Relaxed structures: LiAgGa2O4

A uniaxial stress strained LiAgGa2O4 along [0001]. Positive strain is tensile. Indices refer to the conventional cell of the ordered crystal (P3m1). The atoms and the rest of the lattice relaxed, so that the only stress is the imposed one.

LiAgGa2O4 (P3m1), relaxed in PBEsol (VASP):
{"group": "P3m1", "cell": {"a": 3.127, "c": 22.656}, "sites": [["Ag", "1b", "1/3", "2/3", 0.4953], ["Ag", "1b", "1/3", "2/3", 0.7688], ["Ga", "1a", 0, 0, 0.1311], ["Ga", "1a", 0, 0, 0.357], ["Ga", "1a", 0, 0, 0.6306], ["Ga", "1a", 0, 0, 0.9048], ["Li", "1b", "1/3", "2/3", 0.009], ["Li", "1b", "1/3", "2/3", 0.235], ["O", "1a", 0, 0, 0.2086], ["O", "1a", 0, 0, 0.4347], ["O", "1a", 0, 0, 0.7081], ["O", "1a", 0, 0, 0.9823], ["O", "1b", "1/3", "2/3", 0.099], ["O", "1b", "1/3", "2/3", 0.3254], ["O", "1b", "1/3", "2/3", 0.5983], ["O", "1b", "1/3", "2/3", 0.8727]]}

LiAgGa2O4 (P3m1), -2.4% uniaxial strain along [0001], relaxed in PBEsol (VASP):
{"group": "P3m1", "cell": {"a": 3.149, "c": 22.113}, "sites": [["Ag", "1b", "1/3", "2/3", 0.4939], ["Ag", "1b", "1/3", "2/3", 0.7695], ["Ga", "1a", 0, 0, 0.1304], ["Ga", "1a", 0, 0, 0.3541], ["Ga", "1a", 0, 0, 0.6297], ["Ga", "1a", 0, 0, 0.9058], ["Li", "1b", "1/3", "2/3", 0.01], ["Li", "1b", "1/3", "2/3", 0.2342], ["O", "1a", 0, 0, 0.2098], ["O", "1a", 0, 0, 0.4338], ["O", "1a", 0, 0, 0.7089], ["O", "1a", 0, 0, 0.9852], ["O", "1b", "1/3", "2/3", 0.0994], ["O", "1b", "1/3", "2/3", 0.3238], ["O", "1b", "1/3", "2/3", 0.5979], ["O", "1b", "1/3", "2/3", 0.8744]]}

LiAgGa2O4 (P3m1), -1.2% uniaxial strain along [0001], relaxed in PBEsol (VASP):
{"group": "P3m1", "cell": {"a": 3.137, "c": 22.385}, "sites": [["Ag", "1b", "1/3", "2/3", 0.4946], ["Ag", "1b", "1/3", "2/3", 0.7692], ["Ga", "1a", 0, 0, 0.1308], ["Ga", "1a", 0, 0, 0.3555], ["Ga", "1a", 0, 0, 0.6302], ["Ga", "1a", 0, 0, 0.9053], ["Li", "1b", "1/3", "2/3", 0.0095], ["Li", "1b", "1/3", "2/3", 0.2347], ["O", "1a", 0, 0, 0.2092], ["O", "1a", 0, 0, 0.4343], ["O", "1a", 0, 0, 0.7085], ["O", "1a", 0, 0, 0.9837], ["O", "1b", "1/3", "2/3", 0.0991], ["O", "1b", "1/3", "2/3", 0.3245], ["O", "1b", "1/3", "2/3", 0.5981], ["O", "1b", "1/3", "2/3", 0.8735]]}

LiAgGa2O4 (P3m1), +1.2% uniaxial strain along [0001], relaxed in PBEsol (VASP):
{"group": "P3m1", "cell": {"a": 3.117, "c": 22.928}, "sites": [["Ag", "1b", "1/3", "2/3", 0.4958], ["Ag", "1b", "1/3", "2/3", 0.7684], ["Ga", "1a", 0, 0, 0.1315], ["Ga", "1a", 0, 0, 0.3583], ["Ga", "1a", 0, 0, 0.631], ["Ga", "1a", 0, 0, 0.9043], ["Li", "1b", "1/3", "2/3", 0.0084], ["Li", "1b", "1/3", "2/3", 0.2352], ["O", "1a", 0, 0, 0.208], ["O", "1a", 0, 0, 0.4352], ["O", "1a", 0, 0, 0.7077], ["O", "1a", 0, 0, 0.9809], ["O", "1b", "1/3", "2/3", 0.099], ["O", "1b", "1/3", "2/3", 0.3263], ["O", "1b", "1/3", "2/3", 0.5986], ["O", "1b", "1/3", "2/3", 0.872]]}

LiAgGa2O4 (P3m1), +2.4% uniaxial strain along [0001], relaxed in PBEsol (VASP):
{"group": "P3m1", "cell": {"a": 3.109, "c": 23.2}, "sites": [["Ag", "1b", "1/3", "2/3", 0.4963], ["Ag", "1b", "1/3", "2/3", 0.7679], ["Ga", "1a", 0, 0, 0.1318], ["Ga", "1a", 0, 0, 0.3597], ["Ga", "1a", 0, 0, 0.6314], ["Ga", "1a", 0, 0, 0.9039], ["Li", "1b", "1/3", "2/3", 0.0076], ["Li", "1b", "1/3", "2/3", 0.2352], ["O", "1a", 0, 0, 0.2075], ["O", "1a", 0, 0, 0.4357], ["O", "1a", 0, 0, 0.7072], ["O", "1a", 0, 0, 0.9796], ["O", "1b", "1/3", "2/3", 0.0991], ["O", "1b", "1/3", "2/3", 0.3274], ["O", "1b", "1/3", "2/3", 0.5989], ["O", "1b", "1/3", "2/3", 0.8715]]}

LiAgGa2O4 (P3m1), +2.4% uniaxial strain along [0001], other dimensions held, relaxed in PBEsol (VASP):
{"group": "P3m1", "cell": {"a": 3.127, "c": 23.2}, "sites": [["Ag", "1b", "1/3", "2/3", 0.4962], ["Ag", "1b", "1/3", "2/3", 0.7674], ["Ga", "1a", 0, 0, 0.1318], ["Ga", "1a", 0, 0, 0.36], ["Ga", "1a", 0, 0, 0.6314], ["Ga", "1a", 0, 0, 0.9035], ["Li", "1b", "1/3", "2/3", 0.0071], ["Li", "1b", "1/3", "2/3", 0.235], ["O", "1a", 0, 0, 0.2075], ["O", "1a", 0, 0, 0.4361], ["O", "1a", 0, 0, 0.7072], ["O", "1a", 0, 0, 0.9793], ["O", "1b", "1/3", "2/3", 0.0994], ["O", "1b", "1/3", "2/3", 0.3281], ["O", "1b", "1/3", "2/3", 0.5992], ["O", "1b", "1/3", "2/3", 0.8715]]}
